Relaxed structures: C7H6ClNO4S

A uniaxial stress strained C7H6ClNO4S along [001]. Positive strain is tensile. The atoms and the rest of the lattice relaxed, so that the only stress is the imposed one.

C7H6ClNO4S (P-1), relaxed in rVV10:
{"group": "P-1", "cell": {"a": 6.915, "b": 8.121, "c": 8.636, "alpha": 88.99, "beta": 80.33, "gamma": 64.98}, "sites": [["C", "2i", 0.0174, 0.61, 0.6622], ["C", "2i", 0.0449, 0.9367, 0.7176], ["C", "2i", 0.1262, 0.0943, 0.1978], ["C", "2i", 0.1409, 0.2556, 0.2289], ["C", "2i", 0.1867, 0.6423, 0.5776], ["C", "2i", 0.2006, 0.8068, 0.601], ["C", "2i", 0.3264, 0.3573, 0.9437], ["Cl", "2i", 0.414, 0.8342, 0.4859], ["H", "2i", 0.0085, 0.4815, 0.6434], ["H", "2i", 0.1829, 0.4881, 0.9572], ["H", "2i", 0.2448, 0.9919, 0.109], ["H", "2i", 0.3038, 0.2523, 0.8811], ["H", "2i", 0.3071, 0.5411, 0.4889], ["H", "2i", 0.4689, 0.3759, 0.885], ["N", "2i", 0.0493, 0.1107, 0.7568], ["O", "2i", 0.0463, 0.8133, 0.111], ["O", "2i", 0.1453, 0.1746, 0.6559], ["O", "2i", 0.3798, 0.4376, 0.224], ["O", "2i", 0.4389, 0.8915, 0.8784], ["S", "2i", 0.3748, 0.2871, 0.1361]]}

C7H6ClNO4S (P-1), -0.5% uniaxial strain along [001], relaxed in r2SCAN+D3(BJ):
{"group": "P-1", "cell": {"a": 6.876, "b": 8.124, "c": 8.642, "alpha": 88.81, "beta": 80.3, "gamma": 65.05}, "sites": [["C", "2i", 0.0149, 0.6118, 0.6622], ["C", "2i", 0.0452, 0.9346, 0.7183], ["C", "2i", 0.1259, 0.096, 0.1978], ["C", "2i", 0.1423, 0.2555, 0.229], ["C", "2i", 0.1844, 0.6437, 0.5783], ["C", "2i", 0.1997, 0.8064, 0.6022], ["C", "2i", 0.3273, 0.3548, 0.9472], ["Cl", "2i", 0.4127, 0.8334, 0.4886], ["H", "2i", 0.004, 0.4852, 0.6427], ["H", "2i", 0.1858, 0.4857, 0.9597], ["H", "2i", 0.2438, 0.9946, 0.1097], ["H", "2i", 0.3029, 0.2517, 0.8853], ["H", "2i", 0.304, 0.5441, 0.4898], ["H", "2i", 0.4708, 0.3715, 0.8885], ["N", "2i", 0.0498, 0.107, 0.7572], ["O", "2i", 0.0456, 0.819, 0.1129], ["O", "2i", 0.1454, 0.1699, 0.6583], ["O", "2i", 0.3818, 0.4333, 0.2229], ["O", "2i", 0.4409, 0.8909, 0.8774], ["S", "2i", 0.3753, 0.2855, 0.1368]]}

C7H6ClNO4S (P-1), -1% uniaxial strain along [001], relaxed in r2SCAN+D3(BJ):
{"group": "P-1", "cell": {"a": 6.882, "b": 8.133, "c": 8.599, "alpha": 88.89, "beta": 80.32, "gamma": 65.24}, "sites": [["C", "2i", 0.0152, 0.6116, 0.6627], ["C", "2i", 0.0452, 0.9345, 0.7178], ["C", "2i", 0.1263, 0.0958, 0.1982], ["C", "2i", 0.1425, 0.2554, 0.229], ["C", "2i", 0.1851, 0.6431, 0.5787], ["C", "2i", 0.2002, 0.8059, 0.602], ["C", "2i", 0.3279, 0.3543, 0.946], ["Cl", "2i", 0.413, 0.8329, 0.488], ["H", "2i", 0.0045, 0.4848, 0.6436], ["H", "2i", 0.1869, 0.4845, 0.9585], ["H", "2i", 0.2445, 0.9941, 0.1105], ["H", "2i", 0.3039, 0.2512, 0.8834], ["H", "2i", 0.3051, 0.5431, 0.4906], ["H", "2i", 0.4711, 0.3715, 0.8872], ["N", "2i", 0.05, 0.1069, 0.7564], ["O", "2i", 0.0452, 0.8188, 0.1132], ["O", "2i", 0.1457, 0.1693, 0.6568], ["O", "2i", 0.3819, 0.4331, 0.2232], ["O", "2i", 0.4415, 0.8903, 0.8774], ["S", "2i", 0.3754, 0.2853, 0.1367]]}

C7H6ClNO4S (P-1), -1.5% uniaxial strain along [001], relaxed in r2SCAN+D3(BJ):
{"group": "P-1", "cell": {"a": 6.887, "b": 8.143, "c": 8.555, "alpha": 88.98, "beta": 80.39, "gamma": 65.45}, "sites": [["C", "2i", 0.0153, 0.6111, 0.6636], ["C", "2i", 0.0453, 0.9342, 0.7171], ["C", "2i", 0.1265, 0.0956, 0.1987], ["C", "2i", 0.1428, 0.2553, 0.2289], ["C", "2i", 0.1854, 0.6422, 0.5795], ["C", "2i", 0.2005, 0.8052, 0.6019], ["C", "2i", 0.3291, 0.3529, 0.9447], ["Cl", "2i", 0.4135, 0.8318, 0.4877], ["H", "2i", 0.0046, 0.4843, 0.645], ["H", "2i", 0.1883, 0.4824, 0.9568], ["H", "2i", 0.245, 0.9937, 0.1114], ["H", "2i", 0.3053, 0.2495, 0.8819], ["H", "2i", 0.3057, 0.5419, 0.4919], ["H", "2i", 0.4718, 0.3705, 0.8859], ["N", "2i", 0.0502, 0.1065, 0.7552], ["O", "2i", 0.045, 0.8186, 0.1141], ["O", "2i", 0.1459, 0.1686, 0.6548], ["O", "2i", 0.3824, 0.4329, 0.2232], ["O", "2i", 0.442, 0.89, 0.877], ["S", "2i", 0.3757, 0.2851, 0.1365]]}

C7H6ClNO4S (P-1), -1.5% uniaxial strain along [001], other dimensions held, relaxed in rVV10:
{"group": "P-1", "cell": {"a": 6.912, "b": 8.122, "c": 8.504, "alpha": 89.02, "beta": 80.5, "gamma": 64.99}, "sites": [["C", "2i", 0.0196, 0.6088, 0.6629], ["C", "2i", 0.045, 0.9367, 0.7167], ["C", "2i", 0.1268, 0.0937, 0.1983], ["C", "2i", 0.1405, 0.2558, 0.2288], ["C", "2i", 0.1893, 0.6407, 0.5777], ["C", "2i", 0.202, 0.8059, 0.6002], ["C", "2i", 0.3277, 0.3562, 0.9403], ["Cl", "2i", 0.4155, 0.8333, 0.484], ["H", "2i", 0.0116, 0.4798, 0.6446], ["H", "2i", 0.1841, 0.4869, 0.9534], ["H", "2i", 0.2466, 0.9906, 0.1097], ["H", "2i", 0.3057, 0.2511, 0.8764], ["H", "2i", 0.3107, 0.5388, 0.4891], ["H", "2i", 0.4703, 0.3752, 0.8816], ["N", "2i", 0.0485, 0.1112, 0.7556], ["O", "2i", 0.0482, 0.8116, 0.1109], ["O", "2i", 0.1452, 0.1743, 0.6532], ["O", "2i", 0.3794, 0.4377, 0.2248], ["O", "2i", 0.4391, 0.8919, 0.8774], ["S", "2i", 0.3748, 0.2867, 0.1359]]}

C7H6ClNO4S (P-1), -1.5% uniaxial strain along [001], other dimensions held, relaxed in r2SCAN+D3(BJ):
{"group": "P-1", "cell": {"a": 6.851, "b": 8.124, "c": 8.556, "alpha": 89.17, "beta": 80.62, "gamma": 65.12}, "sites": [["C", "2i", 0.0163, 0.61, 0.6633], ["C", "2i", 0.0445, 0.9348, 0.7171], ["C", "2i", 0.1272, 0.0953, 0.1984], ["C", "2i", 0.1426, 0.2557, 0.2287], ["C", "2i", 0.1863, 0.6414, 0.5788], ["C", "2i", 0.2005, 0.8051, 0.6014], ["C", "2i", 0.33, 0.351, 0.944], ["Cl", "2i", 0.4137, 0.8316, 0.4869], ["H", "2i", 0.0064, 0.4826, 0.6448], ["H", "2i", 0.1881, 0.4814, 0.9549], ["H", "2i", 0.2461, 0.9928, 0.1107], ["H", "2i", 0.3065, 0.2465, 0.8821], ["H", "2i", 0.307, 0.5405, 0.4908], ["H", "2i", 0.4741, 0.3673, 0.8854], ["N", "2i", 0.0485, 0.1079, 0.7553], ["O", "2i", 0.0473, 0.8165, 0.114], ["O", "2i", 0.1443, 0.1697, 0.6551], ["O", "2i", 0.3825, 0.434, 0.2225], ["O", "2i", 0.4395, 0.8913, 0.8762], ["S", "2i", 0.3764, 0.2849, 0.1364]]}
